Relaxed structures: NaBiTeSe

The Se and Te atoms of NaBiTeSe were arranged in different patterns on the sites that they share. All patterns used one cell of 16 atoms with 8 of these sites, and the atoms and the lattice relaxed.

NaBiTeSe (P3m1), P3m1 order with 33% unlike pairs, relaxed in PBE (VASP):
{"group": "P3m1", "cell": {"a": 5.173, "c": 13.397}, "sites": [["Bi", "1b", "1/3", "2/3", 0.2516], ["Bi", "1b", "1/3", "2/3", 0.7519], ["Na", "1c", "2/3", "1/3", 0.0097], ["Na", "1c", "2/3", "1/3", 0.5514], ["Se", "1b", "1/3", "2/3", 0.5578], ["Se", "1c", "2/3", "1/3", 0.7829], ["Te", "1b", "1/3", "2/3", 0.0395], ["Te", "1c", "2/3", "1/3", 0.3053]]}

NaBiTeSe (P3m1), P3m1 order with 67% unlike pairs, relaxed in PBE (VASP):
{"group": "P3m1", "cell": {"a": 5.246, "c": 6.664}, "sites": [["Bi", "1b", "1/3", "2/3", 0.4891], ["Na", "1c", "2/3", "1/3", 0.0778], ["Se", "1b", "1/3", "2/3", 0.0962], ["Te", "1c", "2/3", "1/3", 0.5869]]}

NaBiTeSe (P3m1), P3m1 order with 50% unlike pairs, unstable to distortion according to a learned potential, relaxed in PBE (VASP):
{"group": "P3m1", "cell": {"a": 5.152, "c": 26.332}, "sites": [["Bi", "1c", "2/3", "1/3", 0.1319], ["Bi", "1c", "2/3", "1/3", 0.3815], ["Bi", "1c", "2/3", "1/3", 0.6305], ["Bi", "1c", "2/3", "1/3", 0.8666], ["Na", "1a", 0, 0, 0.0266], ["Na", "1a", 0, 0, 0.2664], ["Na", "1a", 0, 0, 0.5141], ["Na", "1a", 0, 0, 0.7595], ["Se", "1a", 0, 0, 0.1481], ["Se", "1a", 0, 0, 0.3966], ["Se", "1a", 0, 0, 0.6448], ["Se", "1c", "2/3", "1/3", 0.7666], ["Te", "1a", 0, 0, 0.8953], ["Te", "1c", "2/3", "1/3", 0.0245], ["Te", "1c", "2/3", "1/3", 0.274], ["Te", "1c", "2/3", "1/3", 0.523]]}

NaBiTeSe (P3m1), P3m1 order with 17% unlike pairs, unstable to distortion according to a learned potential, relaxed in PBE (VASP):
{"group": "P3m1", "cell": {"a": 5.186, "c": 26.312}, "sites": [["Bi", "1c", "2/3", "1/3", 0.1274], ["Bi", "1c", "2/3", "1/3", 0.3896], ["Bi", "1c", "2/3", "1/3", 0.6246], ["Bi", "1c", "2/3", "1/3", 0.8607], ["Na", "1a", 0, 0, 0.0156], ["Na", "1a", 0, 0, 0.2844], ["Na", "1a", 0, 0, 0.5203], ["Na", "1a", 0, 0, 0.7538], ["Se", "1a", 0, 0, 0.4048], ["Se", "1a", 0, 0, 0.6389], ["Se", "1c", "2/3", "1/3", 0.5254], ["Se", "1c", "2/3", "1/3", 0.7608], ["Te", "1a", 0, 0, 0.1547], ["Te", "1a", 0, 0, 0.8873], ["Te", "1c", "2/3", "1/3", 0.0192], ["Te", "1c", "2/3", "1/3", 0.2822]]}
